Crystal record: Fe2CoGa4 (I4/mmm)

Fe2CoGa4 was derived from Fe2CoAl4 (I4/mmm) by replacing Al by Ga.

Method
We optimised the atoms and lattice with plane-wave r2SCAN in VASP, keeping the symmetry. We then ran OFR2 (VASP) on the result. For comparison we relaxed it with PBEsol (GPAW) and the machine-learned potential PET-OMat-S.

Computing times, on virtual CPUs of a shared Intel Xeon server
Method | k-points | One run
r2SCAN (VASP) | 10×10×10 | not given
r2SCAN (GPAW) | 10×10×10 | 2 min on 8 CPUs
PBEsol (GPAW) | 10×10×10 | 1.8 min on 4 CPUs
OFR2 (VASP) | 10×10×10 | not given
PET-OMat-S | n/a | under 1 s on 1 CPU
PBEsol+DMFT (w2dynamics) | 10×10×10 | not given
One run is the wall time to compute the 7-atom cell from scratch, at fixed geometry with those k-points, plus any analysis of its bands, orbitals and charges, which differs between methods. DMFT's k-points and times are for primitive cells, which can have fewer atoms, and one run covers its bands and all the iterations of its loop.

The properties listed below are for a state with no moment on Co or Fe. OFR2 is an orbital-free form of r2SCAN, made for metals, which takes the density's Laplacian in place of the kinetic energy density. The density of states is a broadened average over interpolated bands, and can be 20% or more from the value at the Fermi level itself. A review of the runs doubts the density of states, as the average over energy may be far from the value at the Fermi level itself, and can even change the other way.

Structure
The crystal is tetragonal (I4/mmm). Its primitive cell in extended XYZ format, in Å:
7
Lattice="-2.8153 2.8153 2.8399 2.8153 -2.8153 2.8399 2.8153 2.8153 -2.8399" pbc="T T T"
Ga 1.408 1.408 1.42
Ga -1.408 1.408 1.42
Ga 1.408 1.408 -1.42
Ga 1.408 -1.408 1.42
Fe 0 2.815 0
Fe 2.815 0 0
Co 0 0 0

Properties
Property | r2SCAN | PBEsol | PET-OMat-S | OFR2
Formation energy (eV/atom) | 0.002 | −0.199 | −0.134 | n/a
Volume per atom (Å³) | 12.86 | 12.99 | 13.38 | n/a
Bulk modulus (GPa) | n/a | n/a | 145 | n/a
Density of states within 0.4 eV of E_F (states/eV per atom) | 0.54 | 0.68 | n/a | 0.61

It has no band gap in r2SCAN, and the states at the Fermi level are mainly Fe d. Dynamical mean-field theory (PBEsol+DMFT in w2dynamics; U = 7.3 eV and J = 0.88 eV on Co d; U = 6.6 eV and J = 0.82 eV on Fe d) describes the paramagnet at 600 K. Such results depend on U and J. The paramagnet is a Fermi liquid. It has a mass enhancement of 1.5 and no large unscreened d moment.

Stability
At 0 K, PET-OMat-S finds no imaginary vibration in a supercell of 56 atoms.